Relaxed structures: Ir

Hydrostatic pressure was applied to Ir. The atoms and the lattice relaxed at each pressure.

Ir (Fm-3m), at 4 GPa, relaxed in r2SCAN (VASP):
{"group": "Fm-3m", "cell": {"a": 3.839}, "sites": [["Ir", "4a", 0, 0, 0]]}

Ir (Fm-3m), at 8 GPa, relaxed in r2SCAN (VASP):
{"group": "Fm-3m", "cell": {"a": 3.827}, "sites": [["Ir", "4a", 0, 0, 0]]}

Ir (Fm-3m), at 12 GPa, relaxed in r2SCAN (VASP):
{"group": "Fm-3m", "cell": {"a": 3.815}, "sites": [["Ir", "4a", 0, 0, 0]]}
